Relaxed structures: In6Ga12As17Te

A second Te atom was put on As sites at different distances from the first, in Te-doped InGa2As3. All runs used one cell of 36 atoms, in which the atoms and the lattice relaxed.

In6Ga12As17Te (R3m), relaxed in r2SCAN:
{"group": "R3m", "cell": {"a": 12.444, "c": 20.309}, "sites": [["As", "3a", 0, 0, 0.5438], ["As", "3a", 0, 0, 0.8781], ["As", "9b", 0.1048, 0.2096, 0.7115], ["As", "9b", 0.1061, 0.2122, 0.0432], ["As", "9b", 0.1069, 0.2138, 0.3799], ["As", "18c", 0.0031, 0.3345, 0.5359], ["Ga", "3a", 0, 0, 0.0011], ["Ga", "3a", 0, 0, 0.3451], ["Ga", "3a", 0, 0, 0.6665], ["Ga", "9b", 0.0943, 0.5471, 0.8299], ["Ga", "9b", 0.1084, 0.2168, 0.8332], ["Ga", "9b", 0.1093, 0.2187, 0.5017], ["In", "18c", 0.0014, 0.3347, 0.3329], ["Te", "3a", 0, 0, 0.2105]]}

In6Ga12As17Te (R3m), relaxed in PBEsol:
{"group": "R3m", "cell": {"a": 12.413, "c": 20.233}, "sites": [["As", "3a", 0, 0, 0.5435], ["As", "3a", 0, 0, 0.878], ["As", "9b", 0.1048, 0.2097, 0.7114], ["As", "9b", 0.1061, 0.2122, 0.0432], ["As", "9b", 0.1071, 0.2141, 0.3797], ["As", "18c", 0.0033, 0.3348, 0.5359], ["Ga", "3a", 0, 0, 0.0011], ["Ga", "3a", 0, 0, 0.3447], ["Ga", "3a", 0, 0, 0.6662], ["Ga", "9b", 0.0945, 0.5473, 0.8302], ["Ga", "9b", 0.1084, 0.2168, 0.8334], ["Ga", "9b", 0.1094, 0.2187, 0.5018], ["In", "18c", 0, 0.332, 0.6663], ["Te", "3a", 0, 0, 0.2103]]}

In6Ga12As17Te (R3m), relaxed in r2SCAN+rVV10:
{"group": "R3m", "cell": {"a": 12.391, "c": 20.231}, "sites": [["As", "3a", 0, 0, 0.5437], ["As", "3a", 0, 0, 0.8781], ["As", "9b", 0.1048, 0.2095, 0.7116], ["As", "9b", 0.106, 0.212, 0.0433], ["As", "9b", 0.1069, 0.2138, 0.3799], ["As", "18c", 0.0031, 0.3347, 0.5358], ["Ga", "3a", 0, 0, 0.001], ["Ga", "3a", 0, 0, 0.345], ["Ga", "3a", 0, 0, 0.6663], ["Ga", "9b", 0.0943, 0.5472, 0.8299], ["Ga", "9b", 0.1084, 0.2167, 0.8333], ["Ga", "9b", 0.1093, 0.2187, 0.5017], ["In", "18c", 0.0014, 0.3347, 0.3328], ["Te", "3a", 0, 0, 0.2106]]}

In3Ga6As8Te (Cm), close pair, relaxed in r2SCAN:
{"group": "Cm", "cell": {"a": 15.469, "b": 12.548, "c": 9.878, "beta": 105.59}, "sites": [["As", "2a", 0.045, 0.5, 0.4559], ["As", "2a", 0.3163, 0.5, 0.4964], ["As", "2a", 0.3742, 0.5, 0.1219], ["As", "2a", 0.4868, 0, 0.8354], ["As", "4b", 0.033, 0.1676, 0.4634], ["As", "4b", 0.1586, 0.344, 0.1807], ["As", "4b", 0.2029, 0.3367, 0.7971], ["As", "4b", 0.3288, 0.1599, 0.5149], ["As", "4b", 0.3719, 0.1739, 0.1336], ["As", "4b", 0.4891, 0.34, 0.8472], ["Ga", "2a", 0.1106, 0.5, 0.7178], ["Ga", "2a", 0.1664, 0.5, 0.3324], ["Ga", "2a", 0.2972, 0, 0.0678], ["Ga", "2a", 0.3449, 0, 0.6571], ["Ga", "2a", 0.4422, 0.5, 0.3847], ["Ga", "2a", 0.4861, 0.5, 0.9845], ["Ga", "4b", 0.1048, 0.18, 0.7197], ["Ga", "4b", 0.278, 0.3373, 0.0569], ["Ga", "4b", 0.4486, 0.1629, 0.3905], ["In", "4b", 0.1675, 0.1817, 0.3487], ["In", "4b", 0.331, 0.3343, 0.6643], ["In", "4b", 0.4993, 0.1673, 0.0013], ["Te", "2a", 0.1494, 0, 0.1677], ["Te", "2a", 0.2099, 0, 0.7857]]}

In3Ga6As8Te (Cm), close pair, relaxed in PBEsol:
{"group": "Cm", "cell": {"a": 15.409, "b": 12.514, "c": 9.846, "beta": 105.53}, "sites": [["As", "2a", 0.045, 0.5, 0.4565], ["As", "2a", 0.3163, 0.5, 0.4962], ["As", "2a", 0.3742, 0.5, 0.1226], ["As", "2a", 0.4867, 0, 0.836], ["As", "4b", 0.033, 0.1675, 0.4635], ["As", "4b", 0.1584, 0.344, 0.1804], ["As", "4b", 0.2033, 0.337, 0.7972], ["As", "4b", 0.3286, 0.1601, 0.5147], ["As", "4b", 0.3719, 0.1742, 0.1341], ["As", "4b", 0.4891, 0.3398, 0.847], ["Ga", "2a", 0.1107, 0.5, 0.7181], ["Ga", "2a", 0.1662, 0.5, 0.3325], ["Ga", "2a", 0.2973, 0, 0.0674], ["Ga", "2a", 0.3443, 0, 0.6576], ["Ga", "2a", 0.4426, 0.5, 0.3849], ["Ga", "2a", 0.486, 0.5, 0.9846], ["Ga", "4b", 0.1054, 0.18, 0.7198], ["Ga", "4b", 0.2781, 0.3374, 0.0567], ["Ga", "4b", 0.4489, 0.1628, 0.3907], ["In", "4b", 0.1673, 0.1814, 0.348], ["In", "4b", 0.3311, 0.3344, 0.6639], ["In", "4b", 0.499, 0.1674, 0.0012], ["Te", "2a", 0.1493, 0, 0.1673], ["Te", "2a", 0.2096, 0, 0.7862]]}

In3Ga6As8Te (Cm), close pair, relaxed in r2SCAN+rVV10:
{"group": "Cm", "cell": {"a": 15.405, "b": 12.497, "c": 9.834, "beta": 105.61}, "sites": [["As", "2a", 0.045, 0.5, 0.4558], ["As", "2a", 0.3164, 0.5, 0.4962], ["As", "2a", 0.3743, 0.5, 0.1222], ["As", "2a", 0.4869, 0, 0.8355], ["As", "4b", 0.0329, 0.1675, 0.4634], ["As", "4b", 0.1586, 0.344, 0.1805], ["As", "4b", 0.203, 0.3368, 0.7971], ["As", "4b", 0.3288, 0.1599, 0.5149], ["As", "4b", 0.3718, 0.174, 0.1337], ["As", "4b", 0.4892, 0.3401, 0.8472], ["Ga", "2a", 0.1106, 0.5, 0.7177], ["Ga", "2a", 0.1663, 0.5, 0.3323], ["Ga", "2a", 0.2973, 0, 0.0677], ["Ga", "2a", 0.3447, 0, 0.6573], ["Ga", "2a", 0.4423, 0.5, 0.3848], ["Ga", "2a", 0.486, 0.5, 0.9846], ["Ga", "4b", 0.105, 0.1799, 0.7198], ["Ga", "4b", 0.278, 0.3374, 0.0568], ["Ga", "4b", 0.4487, 0.1629, 0.3905], ["In", "4b", 0.1674, 0.1817, 0.3487], ["In", "4b", 0.3309, 0.3343, 0.6642], ["In", "4b", 0.4991, 0.1674, 0.0013], ["Te", "2a", 0.1495, 0, 0.1676], ["Te", "2a", 0.2098, 0, 0.7857]]}

In3Ga6As8Te (Cm), middle pair, relaxed in r2SCAN:
{"group": "Cm", "cell": {"a": 15.443, "b": 12.46, "c": 9.954, "beta": 105.41}, "sites": [["As", "2a", 0.041, 0.5, 0.4559], ["As", "2a", 0.1494, 0, 0.1691], ["As", "2a", 0.3773, 0.5, 0.1179], ["As", "2a", 0.4872, 0, 0.8327], ["As", "4b", 0.0357, 0.1692, 0.4613], ["As", "4b", 0.1583, 0.3414, 0.181], ["As", "4b", 0.2018, 0.3353, 0.8022], ["As", "4b", 0.3263, 0.1595, 0.5113], ["As", "4b", 0.3698, 0.1691, 0.131], ["As", "4b", 0.4933, 0.3413, 0.8533], ["Ga", "2a", 0.0011, 0, 0.0007], ["Ga", "2a", 0.1108, 0.5, 0.7154], ["Ga", "2a", 0.1533, 0.5, 0.3199], ["Ga", "2a", 0.2821, 0, 0.0753], ["Ga", "2a", 0.3455, 0, 0.655], ["Ga", "2a", 0.453, 0.5, 0.3718], ["Ga", "4b", 0.1042, 0.1779, 0.7173], ["Ga", "4b", 0.2789, 0.337, 0.0588], ["Ga", "4b", 0.4458, 0.1644, 0.3859], ["In", "4b", 0.1658, 0.1685, 0.3336], ["In", "4b", 0.3337, 0.3192, 0.6831], ["In", "4b", 0.4992, 0.1657, 0.001], ["Te", "2a", 0.2128, 0, 0.7905], ["Te", "2a", 0.3172, 0.5, 0.5001]]}

In3Ga6As8Te (Cm), middle pair, relaxed in PBEsol:
{"group": "Cm", "cell": {"a": 15.385, "b": 12.431, "c": 9.916, "beta": 105.36}, "sites": [["As", "2a", 0.0407, 0.5, 0.4563], ["As", "2a", 0.1495, 0, 0.1695], ["As", "2a", 0.377, 0.5, 0.1181], ["As", "2a", 0.4874, 0, 0.8329], ["As", "4b", 0.0354, 0.1691, 0.4612], ["As", "4b", 0.1583, 0.3412, 0.1811], ["As", "4b", 0.2018, 0.3354, 0.8023], ["As", "4b", 0.3261, 0.1596, 0.511], ["As", "4b", 0.3698, 0.1692, 0.1304], ["As", "4b", 0.4934, 0.3414, 0.8534], ["Ga", "2a", 0.0011, 0, 0.0013], ["Ga", "2a", 0.1109, 0.5, 0.715], ["Ga", "2a", 0.1532, 0.5, 0.3205], ["Ga", "2a", 0.2823, 0, 0.0751], ["Ga", "2a", 0.3451, 0, 0.6555], ["Ga", "2a", 0.4529, 0.5, 0.372], ["Ga", "4b", 0.1047, 0.1776, 0.7171], ["Ga", "4b", 0.2791, 0.3367, 0.0588], ["Ga", "4b", 0.4458, 0.1642, 0.3855], ["In", "4b", 0.1655, 0.1685, 0.3337], ["In", "4b", 0.3338, 0.3193, 0.683], ["In", "4b", 0.4993, 0.1657, 0.0007], ["Te", "2a", 0.2127, 0, 0.7909], ["Te", "2a", 0.3172, 0.5, 0.5003]]}

In3Ga6As8Te (Cm), middle pair, relaxed in r2SCAN+rVV10:
{"group": "Cm", "cell": {"a": 15.378, "b": 12.405, "c": 9.912, "beta": 105.41}, "sites": [["As", "2a", 0.0128, 0.5, 0.1674], ["As", "2a", 0.1228, 0, 0.8821], ["As", "2a", 0.3506, 0.5, 0.8309], ["As", "2a", 0.4591, 0, 0.544], ["As", "4b", 0.0066, 0.1585, 0.1466], ["As", "4b", 0.1303, 0.3308, 0.8691], ["As", "4b", 0.1737, 0.3404, 0.4889], ["As", "4b", 0.2983, 0.1646, 0.1977], ["As", "4b", 0.3416, 0.1586, 0.819], ["As", "4b", 0.4644, 0.3308, 0.5386], ["Ga", "2a", 0.047, 0, 0.6282], ["Ga", "2a", 0.1546, 0.5, 0.345], ["Ga", "2a", 0.2179, 0.5, 0.9249], ["Ga", "2a", 0.3468, 0, 0.6798], ["Ga", "2a", 0.3892, 0, 0.2848], ["Ga", "2a", 0.499, 0.5, 0.999], ["Ga", "4b", 0.0543, 0.3356, 0.6142], ["Ga", "4b", 0.2211, 0.1631, 0.9413], ["Ga", "4b", 0.3956, 0.3222, 0.2828], ["In", "4b", 0.0008, 0.3343, 0.999], ["In", "4b", 0.1663, 0.1808, 0.3167], ["In", "4b", 0.3343, 0.3314, 0.6663], ["Te", "2a", 0.1827, 0, 0.4999], ["Te", "2a", 0.2871, 0.5, 0.2097]]}

In3Ga6As8Te (R3m), far pair, relaxed in r2SCAN:
{"group": "R3m", "cell": {"a": 12.508, "c": 20.467}, "sites": [["As", "3a", 0, 0, 0.5446], ["As", "9b", 0.1057, 0.2114, 0.7099], ["As", "9b", 0.1067, 0.2135, 0.3796], ["As", "9b", 0.1075, 0.215, 0.045], ["As", "18c", 0.0011, 0.3368, 0.2028], ["Ga", "3a", 0, 0, 0.0122], ["Ga", "3a", 0, 0, 0.3442], ["Ga", "3a", 0, 0, 0.6669], ["Ga", "9b", 0.0944, 0.5472, 0.8313], ["Ga", "9b", 0.0966, 0.5483, 0.4958], ["Ga", "9b", 0.1085, 0.2169, 0.5009], ["In", "18c", 0.0008, 0.3334, 0.3323], ["Te", "3a", 0, 0, 0.2109], ["Te", "3a", 0, 0, 0.8785]]}

In3Ga6As8Te (R3m), far pair, relaxed in PBEsol:
{"group": "R3m", "cell": {"a": 12.475, "c": 20.381}, "sites": [["As", "3a", 0, 0, 0.5443], ["As", "9b", 0.1057, 0.2113, 0.7098], ["As", "9b", 0.1069, 0.2138, 0.3794], ["As", "9b", 0.1076, 0.2152, 0.0449], ["As", "18c", 0.0011, 0.3369, 0.2029], ["Ga", "3a", 0, 0, 0.0119], ["Ga", "3a", 0, 0, 0.3437], ["Ga", "3a", 0, 0, 0.6666], ["Ga", "9b", 0.0949, 0.5474, 0.8316], ["Ga", "9b", 0.0971, 0.5485, 0.4961], ["Ga", "9b", 0.1085, 0.217, 0.501], ["In", "18c", 0.0007, 0.3335, 0.3324], ["Te", "3a", 0, 0, 0.2106], ["Te", "3a", 0, 0, 0.8784]]}

In3Ga6As8Te (R3m), far pair, relaxed in r2SCAN+rVV10:
{"group": "R3m", "cell": {"a": 12.456, "c": 20.38}, "sites": [["As", "3a", 0, 0, 0.5446], ["As", "9b", 0.1056, 0.2113, 0.7099], ["As", "9b", 0.1068, 0.2135, 0.3796], ["As", "9b", 0.1075, 0.215, 0.0451], ["As", "18c", 0.0011, 0.3368, 0.2028], ["Ga", "3a", 0, 0, 0.0121], ["Ga", "3a", 0, 0, 0.344], ["Ga", "3a", 0, 0, 0.6667], ["Ga", "9b", 0.0944, 0.5472, 0.8314], ["Ga", "9b", 0.0967, 0.5484, 0.4959], ["Ga", "9b", 0.1085, 0.2169, 0.501], ["In", "18c", 0.0008, 0.3334, 0.3323], ["Te", "3a", 0, 0, 0.2108], ["Te", "3a", 0, 0, 0.8785]]}
